Relaxed structures: HfRuGa5

In HfRuGa5, one Hf atom in 4 was replaced by Sc, Ti or W. All runs used one cell of 28 atoms, in which the atoms and the lattice relaxed.

HfRuGa5 (P4/mmm), relaxed in r2SCAN:
{"group": "P4/mmm", "cell": {"a": 4.184, "c": 6.667}, "sites": [["Ga", "1c", 0.5, 0.5, 0], ["Ga", "4i", 0, 0.5, 0.2966], ["Hf", "1a", 0, 0, 0], ["Ru", "1b", 0, 0, 0.5]]}

HfRuGa5 (P4/mmm), relaxed in PBEsol:
{"group": "P4/mmm", "cell": {"a": 4.178, "c": 6.614}, "sites": [["Ga", "1c", 0.5, 0.5, 0], ["Ga", "4i", 0, 0.5, 0.2953], ["Hf", "1a", 0, 0, 0], ["Ru", "1b", 0, 0, 0.5]]}

HfRuGa5 (P4/mmm), relaxed in r2SCAN+SOC:
{"group": "P4/mmm", "cell": {"a": 4.184, "c": 6.662}, "sites": [["Ga", "1c", 0.5, 0.5, 0], ["Ga", "4i", 0, 0.5, 0.2965], ["Hf", "1a", 0, 0, 0], ["Ru", "1b", 0, 0, 0.5]]}

HfRuGa5 (P4/mmm), relaxed in HSE06:
{"group": "P4/mmm", "cell": {"a": 4.181, "c": 6.714}, "sites": [["Ga", "1c", 0.5, 0.5, 0], ["Ga", "4i", 0, 0.5, 0.2984], ["Hf", "1a", 0, 0, 0], ["Ru", "1b", 0, 0, 0.5]]}

Sc substituting for Hf in HfRuGa5 (P4/mmm), 1 in 4, relaxed in r2SCAN:
{"group": "I4/mmm", "cell": {"a": 8.377, "c": 13.331}, "sites": [["Ga", "8h", 0.2494, 0.2494, 0], ["Ga", "16n", 0, 0.2498, 0.1484], ["Ga", "16n", 0, 0.2501, 0.3516], ["Hf", "2b", 0, 0, 0.5], ["Hf", "4c", 0, 0.5, 0], ["Ru", "4d", 0, 0.5, 0.25], ["Ru", "4e", 0, 0, 0.2503], ["Sc", "2a", 0, 0, 0]]}

Sc substituting for Hf in HfRuGa5 (P4/mmm), 1 in 4, relaxed in PBEsol:
{"group": "I4/mmm", "cell": {"a": 8.339, "c": 13.289}, "sites": [["Ga", "8h", 0.2495, 0.2495, 0], ["Ga", "16n", 0, 0.2497, 0.1477], ["Ga", "16n", 0, 0.2501, 0.3521], ["Hf", "2b", 0, 0, 0.5], ["Hf", "4c", 0, 0.5, 0], ["Ru", "4d", 0, 0.5, 0.25], ["Ru", "4e", 0, 0, 0.2503], ["Sc", "2a", 0, 0, 0]]}

Sc substituting for Hf in HfRuGa5 (P4/mmm), 1 in 4, relaxed in r2SCAN+SOC:
{"group": "I4/mmm", "cell": {"a": 8.377, "c": 13.326}, "sites": [["Ga", "8h", 0.2494, 0.2494, 0], ["Ga", "16n", 0, 0.2498, 0.1484], ["Ga", "16n", 0, 0.2502, 0.3516], ["Hf", "2b", 0, 0, 0.5], ["Hf", "4c", 0, 0.5, 0], ["Ru", "4d", 0, 0.5, 0.25], ["Ru", "4e", 0, 0, 0.2504], ["Sc", "2a", 0, 0, 0]]}

Sc substituting for Hf in HfRuGa5 (P4/mmm), 1 in 4, relaxed in HSE06:
{"group": "I4/mmm", "cell": {"a": 8.388, "c": 13.386}, "sites": [["Ga", "8h", 0.2494, 0.2494, 0], ["Ga", "16n", 0, 0.2499, 0.1493], ["Ga", "16n", 0, 0.2501, 0.3507], ["Hf", "2b", 0, 0, 0.5], ["Hf", "4c", 0, 0.5, 0], ["Ru", "4d", 0, 0.5, 0.25], ["Ru", "4e", 0, 0, 0.2502], ["Sc", "2a", 0, 0, 0]]}

Ti substituting for Hf in HfRuGa5 (P4/mmm), 1 in 4, relaxed in r2SCAN:
{"group": "I4/mmm", "cell": {"a": 8.333, "c": 13.306}, "sites": [["Ga", "8h", 0.2477, 0.2477, 0], ["Ga", "16n", 0, 0.247, 0.1466], ["Ga", "16n", 0, 0.2509, 0.3518], ["Hf", "2b", 0, 0, 0.5], ["Hf", "4c", 0, 0.5, 0], ["Ru", "4d", 0, 0.5, 0.25], ["Ru", "4e", 0, 0, 0.2512], ["Ti", "2a", 0, 0, 0]]}

Ti substituting for Hf in HfRuGa5 (P4/mmm), 1 in 4, relaxed in PBEsol:
{"group": "I4/mmm", "cell": {"a": 8.325, "c": 13.195}, "sites": [["Ga", "8h", 0.2479, 0.2479, 0], ["Ga", "16n", 0, 0.2473, 0.1458], ["Ga", "16n", 0, 0.2506, 0.3523], ["Hf", "2b", 0, 0, 0.5], ["Hf", "4c", 0, 0.5, 0], ["Ru", "4d", 0, 0.5, 0.25], ["Ru", "4e", 0, 0, 0.2506], ["Ti", "2a", 0, 0, 0]]}

Ti substituting for Hf in HfRuGa5 (P4/mmm), 1 in 4, relaxed in r2SCAN+SOC:
{"group": "I4/mmm", "cell": {"a": 8.335, "c": 13.294}, "sites": [["Ga", "8h", 0.2477, 0.2477, 0], ["Ga", "16n", 0, 0.2469, 0.1466], ["Ga", "16n", 0, 0.251, 0.3519], ["Hf", "2b", 0, 0, 0.5], ["Hf", "4c", 0, 0.5, 0], ["Ru", "4d", 0, 0.5, 0.25], ["Ru", "4e", 0, 0, 0.2514], ["Ti", "2a", 0, 0, 0]]}

Ti substituting for Hf in HfRuGa5 (P4/mmm), 1 in 4, relaxed in HSE06:
{"group": "I4/mmm", "cell": {"a": 8.33, "c": 13.386}, "sites": [["Ga", "8h", 0.2473, 0.2473, 0], ["Ga", "16n", 0, 0.2464, 0.1476], ["Ga", "16n", 0, 0.2513, 0.3511], ["Hf", "2b", 0, 0, 0.5], ["Hf", "4c", 0, 0.5, 0], ["Ru", "4d", 0, 0.5, 0.25], ["Ru", "4e", 0, 0, 0.2522], ["Ti", "2a", 0, 0, 0]]}

W substituting for Hf in HfRuGa5 (P4/mmm), 1 in 4, relaxed in r2SCAN:
{"group": "Fmm2", "cell": {"a": 11.607, "b": 13.01, "c": 12.322}, "sites": [["Ga", "4a", 0, 0, 0.2637], ["Ga", "4a", 0, 0, 0.7366], ["Ga", "8d", 0.2383, 0, 0.9955], ["Ga", "16e", 0.1169, 0.1376, 0.8706], ["Ga", "16e", 0.1245, 0.1496, 0.1265], ["Ga", "16e", 0.129, 0.1477, 0.6165], ["Ga", "16e", 0.1302, 0.1512, 0.3777], ["Hf", "4a", 0, 0, 0.493], ["Hf", "8d", 0.2469, 0, 0.2467], ["Ru", "8b", 0.25, 0.25, 0.2477], ["Ru", "8c", 0, 0.245, 0.9966], ["W", "4a", 0, 0, 0.0537]]}

W substituting for Hf in HfRuGa5 (P4/mmm), 1 in 4, relaxed in PBEsol:
{"group": "Fmm2", "cell": {"a": 11.578, "b": 12.964, "c": 12.24}, "sites": [["Ga", "4a", 0, 0, 0.2631], ["Ga", "4a", 0, 0, 0.7382], ["Ga", "8d", 0.2395, 0, 0.0047], ["Ga", "16e", 0.1175, 0.1374, 0.1293], ["Ga", "16e", 0.1248, 0.1489, 0.8741], ["Ga", "16e", 0.1286, 0.1473, 0.3832], ["Ga", "16e", 0.1295, 0.1505, 0.6231], ["Hf", "4a", 0, 0, 0.5072], ["Hf", "8d", 0.2471, 0, 0.7534], ["Ru", "8b", 0.25, 0.25, 0.2523], ["Ru", "8c", 0, 0.2452, 0.0036], ["W", "4a", 0, 0, 0.9509]]}

W substituting for Hf in HfRuGa5 (P4/mmm), 1 in 4, relaxed in r2SCAN+SOC:
{"group": "Fmm2", "cell": {"a": 11.603, "b": 13.004, "c": 12.326}, "sites": [["Ga", "4a", 0, 0, 0.2635], ["Ga", "4a", 0, 0, 0.7365], ["Ga", "8d", 0.2383, 0, 0.005], ["Ga", "16e", 0.1168, 0.1376, 0.13], ["Ga", "16e", 0.1245, 0.1497, 0.8738], ["Ga", "16e", 0.129, 0.1476, 0.3839], ["Ga", "16e", 0.1302, 0.1512, 0.6227], ["Hf", "4a", 0, 0, 0.5075], ["Hf", "8d", 0.2466, 0, 0.7538], ["Ru", "8b", 0.25, 0.25, 0.2527], ["Ru", "8c", 0, 0.2451, 0.0038], ["W", "4a", 0, 0, 0.9465]]}

W substituting for Hf in HfRuGa5 (P4/mmm), 1 in 4, relaxed in HSE06:
{"group": "Fmm2", "cell": {"a": 11.612, "b": 13.086, "c": 12.308}, "sites": [["Ga", "4a", 0, 0, 0.2633], ["Ga", "4a", 0, 0, 0.7374], ["Ga", "8d", 0.2394, 0, 0.0043], ["Ga", "16e", 0.1174, 0.1389, 0.1295], ["Ga", "16e", 0.1245, 0.1496, 0.874], ["Ga", "16e", 0.1285, 0.1489, 0.3837], ["Ga", "16e", 0.1298, 0.1525, 0.623], ["Hf", "4a", 0, 0, 0.5093], ["Hf", "8d", 0.2469, 0, 0.7531], ["Ru", "8b", 0.25, 0.25, 0.2531], ["Ru", "8c", 0, 0.2443, 0.0036], ["W", "4a", 0, 0, 0.9468]]}
